Sn3C2Si (Cm)

This crystal was derived from Sn3Ge2Si (Cm; itself made from Ge by substitution) by replacing Ge by C.

Method
VASP relaxed the cell in r2SCAN, with PBE PAW potentials (C, Si, Sn_d), a 520 eV cutoff, Gaussian smearing of 0.1 eV. A copy was also relaxed with PBEsol (GPAW) and the machine-learned potential PET-OMat-S.

Computing times, on virtual CPUs of a shared Intel Xeon server
Method | k-points | One run
r2SCAN (VASP) | 10×10×7 | not given
r2SCAN (GPAW) | 10×10×7 | 11 min on 8 CPUs
PBEsol (GPAW) | 10×10×7 | 4.1 min on 6 CPUs
PET-OMat-S | n/a | under 1 s on 1 CPU
One run is the wall time to compute the 6-atom cell from scratch, at fixed geometry with those k-points, plus any analysis of its bands, orbitals and charges, which differs between methods.

An atom moved by 1.2 Å as the cell relaxed, so its bonds may not be those that it was built with. The cell's proportions changed by 88% as it relaxed. A machine-learned potential finds that this structure, once disturbed, distorts and gains at least 202 meV per atom. The formation energy's elemental references include diamond-cubic C. The density of states is a broadened average over interpolated bands, and can be 20% or more from the value at the Fermi level itself.

Properties
Property | r2SCAN | PBEsol | PET-OMat-S
Formation energy (eV/atom) | 0.654 | 0.563 | 0.576
Volume per atom (Å³) | 19.46 | 18.56 | 20.14
Density of states at E_F (states/eV per atom) | 0.34 | 0.34 | n/a

It has no band gap in r2SCAN.

Stability
At 0 K, PET-OMat-S finds almost no stiffness against one strain. In r2SCAN it is unstable against its elements.

Structure
The crystal is monoclinic (Cm). Its primitive cell in JSON:
{"lattice_angstrom": [[-6.93, -1.3739, 1.1464], [-6.93, 1.3739, 1.1464], [3.4978, 0.0, -6.7109]], "species": ["Si", "C", "C", "Sn", "Sn", "Sn"], "fractional": [[0.7526, 0.7526, 0.6455], [0.7023, 0.7023, 0.827], [0.1857, 0.1857, 0.8918], [0.0015, 0.0015, 0.8378], [0.5334, 0.5334, 0.2642], [0.3246, 0.3246, 0.2838]]}